Relaxed structures: Li7Mn5O12

Biaxial strain was applied to Li7Mn5O12 in the (100) plane. Positive strain is tensile. Indices refer to the conventional cell of the ordered crystal (P2/m). On the cubic axes of the simpler crystal in which Li and Mn aren't told apart, (100) is of the type {111}. The atoms and the rest of the lattice relaxed, so that the only stress is the imposed one.

Li7Mn5O12 (P2/m), -1% biaxial strain in the (100) plane, spin-polarized, relaxed in PBEsol:
{"group": "P2/m", "cell": {"a": 4.877, "b": 8.348, "c": 4.95, "beta": 108.47}, "sites": [["Li", "1e", 0.5, 0.5, 0], ["Li", "1f", 0, 0.5, 0.5], ["Li", "1g", 0.5, 0, 0.5], ["Li", "2k", 0, 0.1703, 0.5], ["Li", "2l", 0.5, 0.3432, 0.5], ["Mn", "1a", 0, 0, 0], ["Mn", "2i", 0, 0.3382, 0], ["Mn", "2j", 0.5, 0.1704, 0], ["O", "2m", 0.2627, 0, 0.7733], ["O", "2n", 0.2255, 0.5, 0.2335], ["O", "4o", 0.2424, 0.1672, 0.2263], ["O", "4o", 0.2498, 0.3236, 0.7728]]}

Li7Mn5O12 (P2/m), -2% biaxial strain in the (100) plane, spin-polarized, relaxed in PBEsol:
{"group": "P2/m", "cell": {"a": 4.893, "b": 8.264, "c": 4.9, "beta": 108.16}, "sites": [["Li", "1e", 0.5, 0.5, 0], ["Li", "1f", 0, 0.5, 0.5], ["Li", "1g", 0.5, 0, 0.5], ["Li", "2k", 0, 0.1702, 0.5], ["Li", "2l", 0.5, 0.3434, 0.5], ["Mn", "1a", 0, 0, 0], ["Mn", "2i", 0, 0.3381, 0], ["Mn", "2j", 0.5, 0.1707, 0], ["O", "2m", 0.2627, 0, 0.7719], ["O", "2n", 0.2257, 0.5, 0.2347], ["O", "4o", 0.2425, 0.1672, 0.2282], ["O", "4o", 0.2503, 0.3243, 0.7714]]}

Li7Mn5O12 (P2/m), -3% biaxial strain in the (100) plane, spin-polarized, relaxed in PBEsol:
{"group": "P2/m", "cell": {"a": 4.85, "b": 8.179, "c": 4.911, "beta": 107.85}, "sites": [["Li", "1e", 0.5, 0.5, 0], ["Li", "1f", 0, 0.5, 0.5], ["Li", "1g", 0.5, 0, 0.5], ["Li", "2j", 0.5, 0.1701, 0], ["Li", "2l", 0.5, 0.3435, 0.5], ["Mn", "1a", 0, 0, 0], ["Mn", "2i", 0, 0.3384, 0], ["Mn", "2k", 0, 0.171, 0.5], ["O", "2m", 0.2296, 0, 0.737], ["O", "2n", 0.2364, 0.5, 0.2265], ["O", "4o", 0.2299, 0.3251, 0.7494], ["O", "4o", 0.2301, 0.1673, 0.2427]]}

Li7Mn5O12 (P2/m), -3% biaxial strain in the (100) plane, other dimensions held, spin-polarized, relaxed in PBEsol:
{"group": "P2/m", "cell": {"a": 4.845, "b": 8.179, "c": 4.856, "beta": 108.32}, "sites": [["Li", "1e", 0.5, 0.5, 0], ["Li", "1f", 0, 0.5, 0.5], ["Li", "1g", 0.5, 0, 0.5], ["Li", "2k", 0, 0.1698, 0.5], ["Li", "2l", 0.5, 0.3435, 0.5], ["Mn", "1a", 0, 0, 0], ["Mn", "2i", 0, 0.3383, 0], ["Mn", "2j", 0.5, 0.171, 0], ["O", "2m", 0.2609, 0, 0.7686], ["O", "2n", 0.2291, 0.5, 0.2369], ["O", "4o", 0.2442, 0.1675, 0.2316], ["O", "4o", 0.2498, 0.3255, 0.7689]]}
